Mg3Nb2O8 (R-3m)

This crystal was derived from Mg3V2O8 (R-3m) by replacing V by Nb.

How was it computed?
Structure relaxed by r2SCAN in our DFT code. Also run on that structure: the hybrid HSE06 (VASP). Relaxed separately: PBEsol (our DFT code).

Computing times, on virtual CPUs of a shared AMD EPYC server
Method | k-points | One run
r2SCAN (our DFT code) | 5×5×5 | 34 s on 1 CPU
PBEsol (our DFT code) | 5×5×5 | 19 s on 1 CPU
r2SCAN+rVV10 (our DFT code) | 5×5×5 | 13 s on 1 CPU
TASK (VASP) | 5×5×5 | not given
revM11 (VASP) | 3×3×3 | not given
HSE06 (VASP) | 3×3×3 | not given
RPA@r2SCAN (VASP) | n/a | not given
HSE06+BSE (VASP) | 5×5×5 | not given
One run is the wall time to compute the 13-atom cell from scratch, at fixed geometry with those k-points, plus any analysis of its bands, orbitals and charges, which differs between methods. The time of a method with +BSE in its name includes its semilocal bands and screening, but not the run whose gap it borrows. The RPA's time for a cell covers about twenty starts of its program, on the primitive cell and several k-meshes, which count as one run.

Where are the atoms?
data_Mg3Nb2O8
_symmetry_space_group_name_H-M 'R-3m'
_symmetry_Int_Tables_number 166
_cell_length_a 6.089
_cell_length_b 6.089
_cell_length_c 14.515
_cell_angle_alpha 90
_cell_angle_beta 90
_cell_angle_gamma 120
loop_
_atom_site_label
_atom_site_fract_x
_atom_site_fract_y
_atom_site_fract_z
O1 0 0 0.2438
O2 0.1709 0.3418 0.0889
Mg1 0 0.5 0.5
Nb1 0 0 0.3769

Mg has 6 O at 2.08 to 2.11 Å; Nb has 4 O at 1.83 to 1.93 Å.

What does the calculation predict?
Property | Method and value
Band gap (eV) | r2SCAN gives 4.95, HSE06 gives 6.08, PBEsol gives 4.49
Formation energy (eV/atom) | r2SCAN gives −2.921, PBEsol gives −2.722
Volume per atom (Å³) | r2SCAN gives 11.95, PBEsol gives 11.94
Mean static permittivity | r2SCAN gives 8.4, PBEsol gives 8.8
Bulk modulus (GPa) | PBEsol gives 115
Mean electronic permittivity | r2SCAN gives 3.37, PBEsol gives 3.60

In r2SCAN the gap is indirect; the valence edge is mainly O p; the conduction edge is mainly Nb d and O p. revM11 typically makes a semiconductor's gap 4.3 eV too wide. The hybrid revM11 in the program VASP disagrees on the band gap, giving 11.93 eV. Excitons were added by the Bethe-Salpeter equation (HSE06+BSE, in VASP), on r2SCAN bands moved rigidly to the gap of HSE06. In tests, such excitons' binding energies lay 10 to 90% above those of published calculations. The ions are held still. In a polar crystal their screening weakens the real binding, at times severalfold if it is well under 1 eV. The equation's k-mesh and limited bands can put its refractive index 5% off, or 10% near the absorption edge. HSE06's gap is often 1 to 3 eV too narrow in a wide-gap crystal, and about 1 eV in a thin film, which puts the excitons too low by as much, and an index up to 15% too high. In HSE06+BSE, the lowest direct exciton's binding energy is 2.04 eV, the lowest bright exciton's energy is 4.50 eV and the mean refractive index at 589 nm is 1.93. The binding energy counts from the smallest direct gap, and that exciton is dark or weak.

What is known of its stability?
At 0 K, r2SCAN finds no imaginary vibration at the zone centre, though the machine-learned potential PET-OMAD-S+D3(BJ) finds it unstable against strain. The RPA's numerical error is about 5 meV per atom in a crystal with a clear gap and 15 in one without, or at times three times that, so it doesn't resolve smaller differences. In RPA@r2SCAN (VASP), at the r2SCAN geometry, this crystal's formation energy from the elements is −2.874 eV/atom.